Relaxed structures: Au5Ge

In Au5Ge, a fraction x of the Ge atoms was replaced by Sn. Every composition used one cell of 12 atoms with 2 of these sites, and the atoms and the lattice relaxed.

Au5Ge (P-1), relaxed in PBEsol (our DFT code) (doubtful: the k-mesh, or the interpolation on it, may be too coarse):
{"group": "P-1", "cell": {"a": 3.958, "b": 5.056, "c": 5.925, "alpha": 72.13, "beta": 89.8, "gamma": 67.06}, "sites": [["Au", "1a", 0, 0, 0], ["Au", "2i", 0.3318, 0.3348, 0.6675], ["Au", "2i", 0.3368, 0.3274, 0.1698], ["Ge", "1b", 0, 0, 0.5]]}

Au5Ge (P-1), relaxed in r2SCAN (our DFT code) (doubtful: the k-mesh, or the interpolation on it, may be too coarse):
{"group": "P-1", "cell": {"a": 3.967, "b": 5.107, "c": 6.025, "alpha": 71.93, "beta": 89.78, "gamma": 67.2}, "sites": [["Au", "1a", 0, 0, 0], ["Au", "2i", 0.3316, 0.3348, 0.6676], ["Au", "2i", 0.3377, 0.3267, 0.1704], ["Ge", "1b", 0, 0, 0.5]]}

Au5Ge (P-1), relaxed in HSE06 (our DFT code) (doubtful: the k-mesh, or the interpolation on it, may be too coarse):
{"group": "P-1", "cell": {"a": 3.953, "b": 5.138, "c": 5.998, "alpha": 107.85, "beta": 90.15, "gamma": 112.56}, "sites": [["Au", "1a", 0, 0, 0], ["Au", "2i", 0.3334, 0.665, 0.6681], ["Au", "2i", 0.3363, 0.6748, 0.1708], ["Ge", "1b", 0, 0, 0.5]]}

Au5Ge (P-1), relaxed in HSE12 (our DFT code) (doubtful: the k-mesh, or the interpolation on it, may be too coarse):
{"group": "P-1", "cell": {"a": 3.908, "b": 5.163, "c": 6.011, "alpha": 107.96, "beta": 90.06, "gamma": 112.06}, "sites": [["Au", "1a", 0, 0, 0], ["Au", "2i", 0.3334, 0.6657, 0.668], ["Au", "2i", 0.3369, 0.6758, 0.1713], ["Ge", "1b", 0, 0, 0.5]]}

Au5Ge (P-1), relaxed in LDA (SIESTA) (doubtful: the k-mesh, or the interpolation on it, may be too coarse):
{"group": "P-1", "cell": {"a": 4.0, "b": 4.998, "c": 5.792, "alpha": 107.11, "beta": 90.04, "gamma": 113.55}, "sites": [["Au", "1a", 0, 0, 0], ["Au", "2i", 0.3332, 0.6656, 0.6672], ["Au", "2i", 0.3345, 0.6694, 0.1678], ["Ge", "1b", 0, 0, 0.5]]}

Au10SnGe (P-1), relaxed in r2SCAN (our DFT code) (doubtful: the k-mesh, or the interpolation on it, may be too coarse):
{"group": "P-1", "cell": {"a": 5.162, "b": 6.655, "c": 7.206, "alpha": 112.95, "beta": 91.82, "gamma": 105.72}, "sites": [["Au", "2i", 0.0904, 0.754, 0.0838], ["Au", "2i", 0.1682, 0.4944, 0.6624], ["Au", "2i", 0.2496, 0.2508, 0.2508], ["Au", "2i", 0.3254, 0.9981, 0.833], ["Au", "2i", 0.4139, 0.7535, 0.4227], ["Ge", "1b", 0, 0, 0.5], ["Sn", "1e", 0.5, 0.5, 0]]}

Au10SnGe (P-1), relaxed in HSE06 (our DFT code) (doubtful: the k-mesh, or the interpolation on it, may be too coarse):
{"group": "P-1", "cell": {"a": 5.179, "b": 6.642, "c": 7.185, "alpha": 112.54, "beta": 91.56, "gamma": 106.11}, "sites": [["Au", "2i", 0.0891, 0.7528, 0.0826], ["Au", "2i", 0.1695, 0.4952, 0.6626], ["Au", "2i", 0.2493, 0.2495, 0.2512], ["Au", "2i", 0.3262, 0.9994, 0.8329], ["Au", "2i", 0.4125, 0.7529, 0.4218], ["Ge", "1b", 0, 0, 0.5], ["Sn", "1e", 0.5, 0.5, 0]]}

Au10SnGe (P-1), relaxed in HSE12 (our DFT code) (doubtful: the k-mesh, or the interpolation on it, may be too coarse):
{"group": "P-1", "cell": {"a": 5.181, "b": 6.636, "c": 7.177, "alpha": 112.47, "beta": 91.54, "gamma": 106.22}, "sites": [["Au", "2i", 0.0892, 0.7524, 0.0822], ["Au", "2i", 0.1701, 0.4951, 0.6625], ["Au", "2i", 0.2493, 0.2493, 0.2511], ["Au", "2i", 0.3261, 0.9999, 0.8329], ["Au", "2i", 0.412, 0.7528, 0.4217], ["Ge", "1b", 0, 0, 0.5], ["Sn", "1e", 0.5, 0.5, 0]]}

Au10SnGe (P-1), relaxed in LDA (SIESTA) (doubtful: the k-mesh, or the interpolation on it, may be too coarse):
{"group": "P-1", "cell": {"a": 5.044, "b": 6.495, "c": 7.072, "alpha": 112.01, "beta": 90.77, "gamma": 105.49}, "sites": [["Au", "2i", 0.0858, 0.7541, 0.0841], ["Au", "2i", 0.1657, 0.498, 0.6642], ["Au", "2i", 0.2484, 0.2495, 0.2528], ["Au", "2i", 0.3308, 0.9964, 0.8328], ["Au", "2i", 0.4147, 0.7523, 0.4204], ["Ge", "1b", 0, 0, 0.5], ["Sn", "1e", 0.5, 0.5, 0]]}

Au5Sn (P-1), relaxed in PBEsol (our DFT code) (doubtful: the k-mesh, or the interpolation on it, may be too coarse):
{"group": "P-1", "cell": {"a": 4.023, "b": 5.141, "c": 5.967, "alpha": 72.85, "beta": 89.89, "gamma": 67.02}, "sites": [["Au", "1a", 0, 0, 0], ["Au", "2i", 0.3296, 0.3396, 0.6717], ["Au", "2i", 0.3351, 0.33, 0.1624], ["Sn", "1b", 0, 0, 0.5]]}

Au5Sn (P-1), relaxed in r2SCAN (our DFT code) (doubtful: the k-mesh, or the interpolation on it, may be too coarse):
{"group": "P-1", "cell": {"a": 4.029, "b": 5.204, "c": 6.048, "alpha": 107.04, "beta": 90.09, "gamma": 112.76}, "sites": [["Au", "1a", 0, 0, 0], ["Au", "2i", 0.3296, 0.6571, 0.672], ["Au", "2i", 0.3364, 0.6737, 0.1626], ["Sn", "1b", 0, 0, 0.5]]}

Au5Sn (P-1), relaxed in HSE06 (our DFT code) (doubtful: the k-mesh, or the interpolation on it, may be too coarse):
{"group": "P-1", "cell": {"a": 4.043, "b": 5.208, "c": 6.018, "alpha": 72.91, "beta": 89.91, "gamma": 67.18}, "sites": [["Au", "1a", 0, 0, 0], ["Au", "2i", 0.3283, 0.3413, 0.6714], ["Au", "2i", 0.3365, 0.3275, 0.1634], ["Sn", "1b", 0, 0, 0.5]]}

Au5Sn (P-1), relaxed in LDA (SIESTA) (doubtful: the k-mesh, or the interpolation on it, may be too coarse):
{"group": "P-1", "cell": {"a": 4.037, "b": 5.077, "c": 5.867, "alpha": 106.99, "beta": 90.04, "gamma": 113.37}, "sites": [["Au", "1a", 0, 0, 0], ["Au", "2i", 0.3318, 0.6645, 0.1623], ["Au", "2i", 0.3326, 0.6641, 0.6714], ["Sn", "1b", 0, 0, 0.5]]}
